Relaxed structures: SrCaNCl

Films of SrCaNCl with (11-20) faces were cut to different thicknesses. Each has the bulk's composition, and bare surfaces. The in-plane lattice was held at the bulk's, and all atoms relaxed.

SrCaNCl (R3m), relaxed in HSE06:
{"group": "R3m", "cell": {"a": 3.765, "c": 20.528}, "sites": [["Ca", "3a", 0, 0, 0.4582], ["Cl", "3a", 0, 0, 0.2249], ["N", "3a", 0, 0, 0.7332], ["Sr", "3a", 0, 0, 0.0002]]}

The (11-20) surface of SrCaNCl (R3m), 3.7 Å film, relaxed in HSE06:
8
Lattice="7.1793 0.002 0 -1.9758 6.214 0 0 0 14.863" pbc="T T F"
Cl 1.868 1.372 6.312
Sr -1.076 3.637 6.505
Ca 2.429 6.15 6.789
N 4.242 4.898 7.233
N 5.229 1.791 7.63
Ca 3.417 3.043 8.074
Sr -0.088 0.53 8.358
Cl 0.88 4.479 8.551

The (11-20) surface of SrCaNCl (R3m), 3.7 Å film, relaxed in PBEsol:
8
Lattice="7.099 -0.0001 0 -1.9555 6.1502 0 0 0 14.863" pbc="T T F"
Cl 1.824 1.403 6.334
Sr -1.038 3.58 6.498
Ca 2.392 6.075 6.771
N 4.197 4.831 7.235
N 5.175 1.756 7.628
Ca 3.37 2.999 8.092
Sr -0.061 0.505 8.365
Cl 0.846 4.478 8.529

The (11-20) surface of SrCaNCl (R3m), 3.7 Å film, relaxed in r2SCAN:
8
Lattice="7.1573 -0.0042 0 -1.9751 6.2119 0 0 0 14.863" pbc="T T F"
Cl 1.84 1.414 6.315
Sr -1.053 3.612 6.493
Ca 2.412 6.138 6.778
N 4.227 4.877 7.225
N 5.214 1.771 7.638
Ca 3.4 3.032 8.085
Sr -0.065 0.506 8.37
Cl 0.852 4.52 8.548

The (11-20) surface of SrCaNCl (R3m), 7.5 Å film, relaxed in HSE06:
16
Lattice="7.1793 0.002 0 -1.9758 6.214 0 0 0 18.5889" pbc="T T F"
Cl 1.91 1.543 6.299
Sr 5.99 3.387 6.362
Ca 4.484 0.06 6.667
N 4.206 4.813 6.904
N 5.253 1.751 8.029
Cl 0.793 4.729 8.228
Ca 3.391 3.224 8.254
Sr 0.031 0.181 8.352
Sr -0.957 3.288 10.237
Ca 4.379 0.117 10.334
Cl 1.78 1.622 10.361
N 4.265 4.858 10.56
N 5.194 1.706 11.685
Ca 3.496 3.167 11.922
Sr 6.978 0.28 12.226
Cl 0.922 4.65 12.29

The (11-20) surface of SrCaNCl (R3m), 7.5 Å film, relaxed in PBEsol:
16
Lattice="7.099 -0.0001 0 -1.9555 6.1502 0 0 0 18.5889" pbc="T T F"
Cl 1.866 1.559 6.37
Sr 5.944 3.332 6.394
Ca 4.426 0.056 6.679
N 4.16 4.755 6.942
N 5.19 1.72 8.052
Cl 0.783 4.687 8.226
Ca 3.339 3.189 8.292
Sr 0.051 0.178 8.374
Sr -0.926 3.254 10.215
Ca 4.317 0.114 10.297
Cl 1.761 1.612 10.363
N 4.212 4.796 10.537
N 5.138 1.68 11.647
Ca 3.448 3.132 11.91
Sr 6.922 0.257 12.195
Cl 0.888 4.634 12.219

The (11-20) surface of SrCaNCl (R3m), 7.5 Å film, relaxed in r2SCAN:
16
Lattice="7.1573 -0.0042 0 -1.9751 6.2119 0 0 0 18.5889" pbc="T T F"
Cl 1.875 1.573 6.334
Sr 5.994 3.363 6.365
Ca 4.465 0.054 6.663
N 4.19 4.799 6.902
N 5.231 1.735 8.045
Cl 0.789 4.738 8.235
Ca 3.371 3.221 8.267
Sr 0.045 0.171 8.36
Sr -0.943 3.277 10.229
Ca 4.359 0.115 10.322
Cl 1.776 1.632 10.354
N 4.243 4.841 10.544
N 5.178 1.693 11.687
Ca 3.478 3.16 11.926
Sr 6.981 0.257 12.224
Cl 0.888 4.678 12.255

The (11-20) surface of SrCaNCl (R3m), 11.2 Å film, relaxed in HSE06:
24
Lattice="7.1793 0.002 0 -1.9758 6.214 0 0 0 22.3149" pbc="T T F"
Cl 1.967 1.523 6.231
Sr 5.898 3.334 6.333
Ca 4.445 0.054 6.694
N 4.185 4.818 6.845
N 5.231 1.716 8.159
Cl 0.743 4.68 8.181
Sr 0.096 0.149 8.266
Ca 3.376 3.334 8.356
Ca 4.48 0.257 10.242
Sr -1 3.166 10.161
Cl 1.83 1.705 10.281
N 4.245 4.797 10.342
N 5.233 1.69 11.973
Cl 0.842 4.812 12.034
Ca 3.492 3.364 12.073
Sr -0.012 0.059 12.154
Ca 4.364 0.227 13.958
Sr -0.892 3.256 14.049
Cl 1.731 1.573 14.134
N 4.243 4.823 14.156
N 5.173 1.711 15.47
Ca 3.457 3.161 15.621
Sr 6.886 0.227 15.981
Cl 0.979 4.63 16.084

The (11-20) surface of SrCaNCl (R3m), 11.2 Å film, relaxed in PBEsol:
24
Lattice="7.099 -0.0001 0 -1.9555 6.1502 0 0 0 22.3149" pbc="T T F"
Cl 1.915 1.557 6.343
Sr 5.876 3.284 6.392
Ca 4.392 0.051 6.721
N 4.145 4.76 6.898
N 5.172 1.69 8.183
Cl 0.742 4.648 8.224
Sr 0.107 0.145 8.318
Ca 3.318 3.279 8.376
Ca 4.405 0.241 10.246
Sr -0.981 3.131 10.17
Cl 1.808 1.689 10.308
N 4.19 4.74 10.356
N 5.168 1.665 11.959
Cl 0.831 4.764 12.007
Sr -0.003 0.056 12.144
Ca 3.428 3.316 12.069
Ca 4.296 0.204 13.939
Sr -0.87 3.22 13.997
Cl 1.72 1.573 14.09
N 4.194 4.765 14.132
N 5.123 1.685 15.416
Ca 3.415 3.126 15.594
Sr 6.853 0.209 15.923
Cl 0.938 4.632 15.972

The (11-20) surface of SrCaNCl (R3m), 11.2 Å film, relaxed in r2SCAN:
24
Lattice="7.1573 -0.0042 0 -1.9751 6.2119 0 0 0 22.3149" pbc="T T F"
Cl 1.926 1.568 6.285
Sr 5.921 3.317 6.342
Ca 4.432 0.049 6.686
N 4.174 4.804 6.842
N 5.212 1.703 8.16
Cl 0.749 4.699 8.21
Sr 0.102 0.141 8.284
Ca 3.354 3.316 8.345
Ca 4.447 0.242 10.242
Sr -0.994 3.158 10.163
Cl 1.821 1.705 10.287
N 4.219 4.782 10.34
N 5.207 1.676 11.975
Cl 0.833 4.811 12.028
Ca 3.459 3.348 12.073
Sr -0.007 0.052 12.152
Ca 4.342 0.21 13.97
Sr -0.886 3.247 14.031
Cl 1.736 1.593 14.105
N 4.224 4.808 14.155
N 5.162 1.698 15.473
Ca 3.444 3.155 15.629
Sr 6.908 0.211 15.973
Cl 0.938 4.674 16.03
